Crystal record: Eu2Ru5Si9 (I4/mmm)

The starting structure is that of Sm2Ru5Ga9 (I4/mmm), with Sm replaced by Eu, and Ga replaced by Si.

VASP relaxed the atoms and the lattice in PBE+U, with PBE PAW potentials (Si, Ru_pv, Eu), a 520 eV cutoff, Gaussian smearing of 0.1 eV, U = 6 eV on Eu f and 5×5×5 k-points along the computed cell's own vectors. The spins are collinear and spin–orbit coupling is left out, so no moment has an orbital part. An atom's moment is the part within a sphere round it, so the atoms' moments needn't add up to the cell's. In a test, a search of spin orders like the one below ended with antiparallel spins for three in four known antiferromagnets, and with parallel ones for seven in eight ferromagnets.

Computing times, on virtual CPUs of a shared Intel Xeon server
Method | k-points | Work | Runs | Total CPU time
PBE+U (VASP) | 5×5×5 | 1 cell of 16 atoms, relaxed | 8 | 14 h
A total includes any relaxation, mostly from another method's geometry, and further runs for band edges, spin states, other properties or references, whose cells and meshes can differ.

A machine-learned potential finds that the relaxed structure, once disturbed, distorts and gains about 75 meV per atom or more. The PBE+U formation energy is against the pure elements, each relaxed by the same method, and has no fitted corrections. In a test on known compounds, such values lay typically 0.05 eV per atom from measured enthalpies, and over 0.18 in one case of ten. It doesn't show whether the crystal is stable against other compounds.

Property | Method and value
Net spin moment of the 16-atom cell | PBE+U gives 0.00 μB
Formation energy | PBE+U gives −0.333 eV/atom
Volume | PBE+U gives 15.31 Å³ per atom

In PBE+U the state given has antiparallel spins that cancel, and no gap or one of under 0.1 eV. Its spins started with sizes of 7 μB on Eu. The crystal was first relaxed from a start with parallel spins, and one other pattern of signs was then tried at that geometry. That lay 2 meV per atom of Eu below the first state, so it was relaxed in its turn and is the one given. The first had parallel spins, with a net moment of 13.86 μB for this cell. So small a difference leaves the true order open. The relaxation kept the symmetry of the atoms and their starting spins. Any distortions of under 0.02 Å were then averaged out.

The crystal is tetragonal (I4/mmm). Its 16-atom cell in POSCAR format:
Eu2Ru5Si9
1.0
-6.1147 0 0
0 6.1147 0
3.0574 -3.0574 -6.5498
Si Ru Eu
9 5 2
Direct
0.3555 0.3555 0.3089
0.0466 0.6445 0.6911
0.9534 0.9534 0.3089
0.9534 0.3555 0.3089
0.6445 0.6445 0.6911
0.0466 0.0466 0.6911
0.6445 0.0466 0.6911
0.5 0.5 0
0.3555 0.9534 0.3089
0.6883 0.6883 0.3765
0.3117 0.3117 0.6235
0.75 0.25 0.5
0.25 0.75 0.5
0 0 0
0.5 0 0
0 0.5 0

Spin moments in μB, in the same order of atoms:
PBE+U: 0.00 0.00 0.00 0.00 0.00 0.00 0.00 0.00 0.00 0.00 0.00 0.00 0.00 0.00 6.65 −6.65